Crystal record: Er2GdOsGe3 (Cmcm)

The starting structure is that of Er3FeGe3 (Cmcm), with the Er on one of its sites replaced by Gd, and Fe replaced by Os.

Method
VASP relaxed the atoms and the lattice in PBE+U, with PBE PAW potentials (Ge_d, Gd, Er_3, Os), a 520 eV cutoff, Gaussian smearing of 0.1 eV, U = 6 eV on Gd f and 7×7×2 k-points along the computed cell's own vectors. The spins are collinear and spin–orbit coupling is left out, so no moment has an orbital part. An atom's moment is the part within a sphere round it, so the atoms' moments needn't add up to the cell's. In a test, a search of spin orders like the one below ended with antiparallel spins for three in four known antiferromagnets, and with parallel ones for seven in eight ferromagnets.

Computing times, on virtual CPUs of a shared Intel Xeon server
Method | k-points | Work | Runs | Total CPU time
PBE+U (VASP) | 7×7×2 | 1 cell of 14 atoms, relaxed | 7 | 76 h
A total includes any relaxation, mostly from another method's geometry, and further runs for band edges, spin states, other properties or references, whose cells and meshes can differ.

The 4f electrons of Er are frozen in the core, as in Er³⁺, so no computed moment includes theirs. By Hund's rules the free ion has 9 μB, from spin and orbit together, and a crystal's field can lower that. The PBE+U formation energy is against the pure elements, each relaxed by the same method, and has no fitted corrections. In a test on known compounds, such values lay typically 0.05 eV per atom from measured enthalpies, and over 0.18 in one case of ten. It doesn't show whether the crystal is stable against other compounds.

Structure
The crystal is orthorhombic (Cmcm). Its 14-atom cell in JSON:
{"lattice_angstrom": [[2.0889, -5.2226, 0.0], [2.0889, 5.2226, 0.0], [0.0, 0.0, 13.3943]], "species": ["Ge", "Ge", "Ge", "Ge", "Ge", "Ge", "Gd", "Gd", "Er", "Er", "Er", "Er", "Os", "Os"], "fractional": [[0.0714, 0.9286, 0.9063], [0.9286, 0.0714, 0.0937], [0.0714, 0.9286, 0.5937], [0.9286, 0.0714, 0.4063], [0.2239, 0.7761, 0.75], [0.7761, 0.2239, 0.25], [0.5029, 0.4971, 0.75], [0.4971, 0.5029, 0.25], [0.7881, 0.2119, 0.9009], [0.2119, 0.7881, 0.0991], [0.7881, 0.2119, 0.5991], [0.2119, 0.7881, 0.4009], [0.5, 0.5, 0.0], [0.5, 0.5, 0.5]]}

Spin moments in μB, without the 4f electrons of Er, in the same order of atoms:
PBE+U: −0.01 −0.01 −0.01 −0.01 −0.01 −0.01 6.97 6.97 0.05 0.05 0.05 0.05 0.00 0.00

Results
Net spin moment of the 14-atom cell, without the 4f electrons of Er: PBE+U gives 15.04 μB
Formation energy: PBE+U gives −0.687 eV/atom
Volume: PBE+U gives 20.87 Å³ per atom

In PBE+U the state given has parallel spins, and no gap or one of under 0.1 eV. Its spins started with sizes of 7 μB on Gd. The crystal was first relaxed from a start with parallel spins, and two other patterns of signs were then tried at that geometry. The first state is the one given. The nearest other had antiparallel spins that cancel, and lay 6 meV per atom of Gd above it. So small a difference leaves the true order open. The relaxation kept the symmetry of the atoms and their starting spins. Any distortions of under 0.02 Å were then averaged out.